Relaxed structures: SrTa4O11

In SrTa4O11, one Ta atom in 8 (site 2 of 2) was replaced by Mn or Fe. All runs used one cell of 32 atoms, in which the atoms and the lattice relaxed.

Mn substituting for Ta (site 2 of 2) in SrTa4O11 (P6322), 1 in 8, spin-polarized, relaxed in HSE06:
32
Lattice="6.3771 0 0 -3.1885 5.258 -0.0303 0 -0.0701 12.2027" pbc="T T T"
O 1.212 0 0
Mn 4.284 0 0
Ta 4.311 3.354 -0.012
O 2.252 3.885 0.005
O -0.078 3.552 0.352
O 3.877 0.302 1.73
O 1.573 1.897 1.899
O 4.137 3.051 1.907
Ta 3.178 1.761 3.006
Sr 0.013 3.458 2.977
O 2.615 0.285 4.197
O 4.803 1.905 4.176
O 2.249 2.994 4.181
O 0.049 3.5 5.657
Ta 2.24 -0.035 6.101
O 5.013 -0.035 6.101
O 0.852 1.327 6.064
Ta -1.132 1.875 6.062
Ta 2.057 3.313 6.11
O -2.336 3.861 6.108
O 3.238 1.688 6.515
O -0.94 2.194 7.991
O 1.614 3.283 7.996
O -0.573 4.902 7.976
Sr 3.202 1.73 9.195
Ta -0.011 3.427 9.167
O 0.949 2.137 10.266
O -1.615 3.291 10.273
O 0.689 4.885 10.443
O 3.11 1.636 11.82
O 5.44 1.303 12.167
Ta 1.122 1.834 12.184

Mn substituting for Ta (site 2 of 2) in SrTa4O11 (P6322), 1 in 8, spin-polarized, relaxed in PBEsol:
32
Lattice="6.3673 0 0 -3.1836 5.2584 -0.037 0 -0.0857 12.2133" pbc="T T T"
O 1.212 0 0
Mn 4.275 0 0
Ta 4.308 3.35 -0.016
O 2.253 3.896 0
O -0.074 3.551 0.356
O 3.853 0.31 1.723
O 1.568 1.903 1.896
O 4.136 3.053 1.906
Ta 3.184 1.743 3.001
Sr 0.015 3.453 2.976
O 2.609 0.275 4.196
O 4.799 1.896 4.172
O 2.244 2.991 4.179
O 0.047 3.488 5.645
Ta 2.252 -0.043 6.107
O 4.985 -0.043 6.107
O 0.849 1.317 6.067
Ta -1.134 1.874 6.072
Ta 2.049 3.299 6.105
O -2.335 3.856 6.109
O 3.231 1.684 6.531
O -0.939 2.182 7.997
O 1.615 3.277 8.004
O -0.574 4.898 7.98
Sr 3.199 1.719 9.2
Ta 0.001 3.43 9.175
O 0.953 2.12 10.27
O -1.615 3.27 10.28
O 0.669 4.863 10.453
O 3.109 1.622 11.82
O 5.437 1.276 12.177
Ta 1.125 1.822 12.192

Mn substituting for Ta (site 2 of 2) in SrTa4O11 (P6322), 1 in 8, spin-polarized, relaxed in r2SCAN:
32
Lattice="6.3826 0 0 -3.1913 5.2743 -0.0327 0 -0.0758 12.2246" pbc="T T T"
O 1.227 0 0
Mn 4.291 0 0
Ta 4.321 3.367 -0.013
O 2.261 3.906 0.005
O -0.075 3.555 0.357
O 3.871 0.309 1.735
O 1.575 1.902 1.9
O 4.139 3.062 1.908
Ta 3.187 1.756 3.008
Sr 0.015 3.468 2.984
O 2.611 0.285 4.203
O 4.807 1.906 4.182
O 2.251 3.002 4.187
O 0.046 3.506 5.663
Ta 2.244 -0.038 6.112
O 5.003 -0.038 6.112
O 0.847 1.322 6.074
Ta -1.134 1.876 6.077
Ta 2.058 3.322 6.115
O -2.345 3.876 6.118
O 3.237 1.693 6.529
O -0.94 2.197 8.005
O 1.616 3.293 8.01
O -0.58 4.914 7.989
Sr 3.207 1.73 9.208
Ta -0.004 3.443 9.184
O 0.948 2.136 10.284
O -1.617 3.296 10.292
O 0.68 4.889 10.457
O 3.116 1.644 11.835
O 5.452 1.292 12.187
Ta 1.13 1.831 12.205

Fe substituting for Ta (site 2 of 2) in SrTa4O11 (P6322), 1 in 8, spin-polarized, relaxed in HSE06:
32
Lattice="6.3815 0 0 -3.1908 5.2481 -0.0288 0 -0.0669 12.2077" pbc="T T T"
O 1.176 0 0
Fe 4.225 0 0
O 5.421 1.411 -0.006
Ta 1.094 1.894 -0.007
O -0.09 3.576 0.35
O 3.925 0.303 1.773
O 1.585 1.9 1.889
O 4.143 3.055 1.895
Ta 3.213 1.742 3.002
Sr 0.028 3.449 2.998
O 2.611 0.286 4.197
O 4.805 1.917 4.184
O 2.256 2.983 4.183
O 0.052 3.498 5.658
Ta 2.239 -0.033 6.104
O 5.022 -0.033 6.104
O 0.854 1.327 6.062
Ta -1.128 1.876 6.081
Ta 2.063 3.305 6.098
O -2.337 3.854 6.117
O 3.242 1.684 6.52
O -0.935 2.198 7.996
O 1.614 3.264 7.995
O -0.579 4.895 7.982
Sr 3.219 1.732 9.181
Ta 0.022 3.44 9.177
O 0.952 2.126 10.283
O -1.606 3.281 10.29
O 0.734 4.878 10.406
O 3.101 1.605 11.829
Ta 4.285 3.287 12.185
O 2.231 3.77 12.185

Fe substituting for Ta (site 2 of 2) in SrTa4O11 (P6322), 1 in 8, spin-polarized, relaxed in PBEsol:
32
Lattice="6.3543 0 0 -3.1772 5.2455 -0.0325 0 -0.0752 12.2321" pbc="T T T"
O 1.156 0 0
Fe 4.227 0 0
Ta 1.088 1.904 -0.008
O 2.226 3.866 -0.006
O -0.093 3.589 0.346
O 3.912 0.31 1.778
O 1.572 1.906 1.89
O 4.137 3.049 1.897
Ta 3.206 1.725 3.004
Sr 0.027 3.448 3
O 2.596 0.278 4.202
O 4.787 1.91 4.19
O 2.245 2.981 4.186
O 0.048 3.485 5.651
Ta 2.252 -0.038 6.116
O 4.968 -0.038 6.116
O 0.847 1.318 6.074
Ta -1.13 1.878 6.098
Ta 2.047 3.292 6.101
O -2.33 3.852 6.126
O 3.225 1.686 6.549
O -0.932 2.189 8.014
O 1.61 3.26 8.009
O -0.581 4.892 7.997
Sr 3.204 1.723 9.2
Ta 0.029 3.445 9.196
O 0.96 2.121 10.302
O -1.605 3.265 10.31
O 0.735 4.861 10.422
O 3.085 1.582 11.854
O 5.403 1.305 12.205
Ta 4.265 3.266 12.207

Fe substituting for Ta (site 2 of 2) in SrTa4O11 (P6322), 1 in 8, spin-polarized, relaxed in r2SCAN:
32
Lattice="6.3775 0 0 -3.1887 5.2603 -0.0302 0 -0.07 12.235" pbc="T T T"
O 1.177 0 0
Fe 4.24 0 0
Ta 1.094 1.898 -0.007
O 2.233 3.875 -0.005
O -0.094 3.585 0.349
O 3.926 0.309 1.781
O 1.58 1.902 1.891
O 4.142 3.058 1.897
Ta 3.214 1.736 3.007
Sr 0.028 3.459 3.003
O 2.604 0.285 4.205
O 4.802 1.916 4.194
O 2.257 2.991 4.19
O 0.049 3.501 5.666
Ta 2.245 -0.035 6.117
O 5.001 -0.035 6.117
O 0.849 1.323 6.075
Ta -1.128 1.878 6.098
Ta 2.061 3.312 6.107
O -2.339 3.868 6.13
O 3.238 1.689 6.539
O -0.932 2.199 8.014
O 1.613 3.274 8.011
O -0.585 4.905 7.999
Sr 3.216 1.732 9.202
Ta 0.026 3.454 9.198
O 0.954 2.132 10.308
O -1.608 3.288 10.314
O 0.737 4.882 10.424
O 3.095 1.605 11.856
O 5.421 1.316 12.209
Ta 4.282 3.292 12.211
